Relaxed structures: AlB5N6

Biaxial strain was applied to AlB5N6 in the (0001) plane. Positive strain is tensile. The atoms and the rest of the lattice relaxed, so that the only stress is the imposed one.

AlB5N6 (P3m1), relaxed in r2SCAN (VASP):
{"group": "P3m1", "cell": {"a": 2.645, "c": 13.145}, "sites": [["Al", "1a", 0, 0, 0.6681], ["B", "1a", 0, 0, 0.0055], ["B", "1a", 0, 0, 0.3244], ["B", "1c", "2/3", "1/3", 0.1649], ["B", "1c", "2/3", "1/3", 0.4841], ["B", "1c", "2/3", "1/3", 0.8459], ["N", "1a", 0, 0, 0.2055], ["N", "1a", 0, 0, 0.5243], ["N", "1a", 0, 0, 0.8867], ["N", "1c", "2/3", "1/3", 0.0461], ["N", "1c", "2/3", "1/3", 0.3649], ["N", "1c", "2/3", "1/3", 0.7296]]}

AlB5N6 (P3m1), +0.75% biaxial strain in the (0001) plane, relaxed in r2SCAN (VASP):
{"group": "P3m1", "cell": {"a": 2.665, "c": 13.129}, "sites": [["Al", "1a", 0, 0, 0.6684], ["B", "1a", 0, 0, 0.0054], ["B", "1a", 0, 0, 0.3245], ["B", "1c", "2/3", "1/3", 0.1649], ["B", "1c", "2/3", "1/3", 0.4842], ["B", "1c", "2/3", "1/3", 0.8457], ["N", "1a", 0, 0, 0.2055], ["N", "1a", 0, 0, 0.5244], ["N", "1a", 0, 0, 0.8865], ["N", "1c", "2/3", "1/3", 0.046], ["N", "1c", "2/3", "1/3", 0.365], ["N", "1c", "2/3", "1/3", 0.7293]]}

AlB5N6 (P3m1), +0.75% biaxial strain in the (0001) plane, relaxed in PBEsol (Quantum ESPRESSO):
{"group": "P3m1", "cell": {"a": 2.658, "c": 13.141}, "sites": [["Al", "1a", 0, 0, 0.6679], ["B", "1a", 0, 0, 0.0059], ["B", "1a", 0, 0, 0.3242], ["B", "1c", "2/3", "1/3", 0.165], ["B", "1c", "2/3", "1/3", 0.4836], ["B", "1c", "2/3", "1/3", 0.8467], ["N", "1a", 0, 0, 0.2053], ["N", "1a", 0, 0, 0.5232], ["N", "1a", 0, 0, 0.8871], ["N", "1c", "2/3", "1/3", 0.0462], ["N", "1c", "2/3", "1/3", 0.3644], ["N", "1c", "2/3", "1/3", 0.7305]]}

AlB5N6 (P3m1), +1.5% biaxial strain in the (0001) plane, relaxed in r2SCAN (VASP):
{"group": "P3m1", "cell": {"a": 2.684, "c": 13.112}, "sites": [["Al", "1a", 0, 0, 0.6687], ["B", "1a", 0, 0, 0.0053], ["B", "1a", 0, 0, 0.3245], ["B", "1c", "2/3", "1/3", 0.1649], ["B", "1c", "2/3", "1/3", 0.4844], ["B", "1c", "2/3", "1/3", 0.8455], ["N", "1a", 0, 0, 0.2056], ["N", "1a", 0, 0, 0.5246], ["N", "1a", 0, 0, 0.8864], ["N", "1c", "2/3", "1/3", 0.046], ["N", "1c", "2/3", "1/3", 0.3651], ["N", "1c", "2/3", "1/3", 0.729]]}

AlB5N6 (P3m1), +1.5% biaxial strain in the (0001) plane, relaxed in PBEsol (Quantum ESPRESSO):
{"group": "P3m1", "cell": {"a": 2.678, "c": 13.124}, "sites": [["Al", "1a", 0, 0, 0.6682], ["B", "1a", 0, 0, 0.0058], ["B", "1a", 0, 0, 0.3242], ["B", "1c", "2/3", "1/3", 0.165], ["B", "1c", "2/3", "1/3", 0.4838], ["B", "1c", "2/3", "1/3", 0.8465], ["N", "1a", 0, 0, 0.2053], ["N", "1a", 0, 0, 0.5234], ["N", "1a", 0, 0, 0.887], ["N", "1c", "2/3", "1/3", 0.0461], ["N", "1c", "2/3", "1/3", 0.3645], ["N", "1c", "2/3", "1/3", 0.7302]]}

AlB5N6 (P3m1), +2.25% biaxial strain in the (0001) plane, relaxed in r2SCAN (VASP):
{"group": "P3m1", "cell": {"a": 2.704, "c": 13.096}, "sites": [["Al", "1a", 0, 0, 0.669], ["B", "1a", 0, 0, 0.0052], ["B", "1a", 0, 0, 0.3246], ["B", "1c", "2/3", "1/3", 0.1649], ["B", "1c", "2/3", "1/3", 0.4845], ["B", "1c", "2/3", "1/3", 0.8453], ["N", "1a", 0, 0, 0.2056], ["N", "1a", 0, 0, 0.5248], ["N", "1a", 0, 0, 0.8863], ["N", "1c", "2/3", "1/3", 0.0459], ["N", "1c", "2/3", "1/3", 0.3652], ["N", "1c", "2/3", "1/3", 0.7287]]}

AlB5N6 (P3m1), +2.25% biaxial strain in the (0001) plane, relaxed in PBEsol (Quantum ESPRESSO):
{"group": "P3m1", "cell": {"a": 2.698, "c": 13.106}, "sites": [["Al", "1a", 0, 0, 0.6685], ["B", "1a", 0, 0, 0.0057], ["B", "1a", 0, 0, 0.3243], ["B", "1c", "2/3", "1/3", 0.165], ["B", "1c", "2/3", "1/3", 0.4839], ["B", "1c", "2/3", "1/3", 0.8463], ["N", "1a", 0, 0, 0.2054], ["N", "1a", 0, 0, 0.5236], ["N", "1a", 0, 0, 0.8868], ["N", "1c", "2/3", "1/3", 0.0461], ["N", "1c", "2/3", "1/3", 0.3646], ["N", "1c", "2/3", "1/3", 0.7299]]}

AlB5N6 (P3m1), +2.25% biaxial strain in the (0001) plane, other dimensions held, relaxed in r2SCAN (VASP):
{"group": "P3m1", "cell": {"a": 2.704, "c": 13.145}, "sites": [["Al", "1a", 0, 0, 0.669], ["B", "1a", 0, 0, 0.0052], ["B", "1a", 0, 0, 0.3245], ["B", "1c", "2/3", "1/3", 0.1648], ["B", "1c", "2/3", "1/3", 0.4844], ["B", "1c", "2/3", "1/3", 0.8453], ["N", "1a", 0, 0, 0.2056], ["N", "1a", 0, 0, 0.5248], ["N", "1a", 0, 0, 0.8863], ["N", "1c", "2/3", "1/3", 0.0459], ["N", "1c", "2/3", "1/3", 0.3652], ["N", "1c", "2/3", "1/3", 0.7288]]}

AlB5N6 (P3m1), +2.25% biaxial strain in the (0001) plane, other dimensions held, relaxed in PBEsol (Quantum ESPRESSO):
{"group": "P3m1", "cell": {"a": 2.698, "c": 13.159}, "sites": [["Al", "1a", 0, 0, 0.6686], ["B", "1a", 0, 0, 0.0057], ["B", "1a", 0, 0, 0.3242], ["B", "1c", "2/3", "1/3", 0.165], ["B", "1c", "2/3", "1/3", 0.4838], ["B", "1c", "2/3", "1/3", 0.8463], ["N", "1a", 0, 0, 0.2054], ["N", "1a", 0, 0, 0.5235], ["N", "1a", 0, 0, 0.8869], ["N", "1c", "2/3", "1/3", 0.0461], ["N", "1c", "2/3", "1/3", 0.3646], ["N", "1c", "2/3", "1/3", 0.73]]}
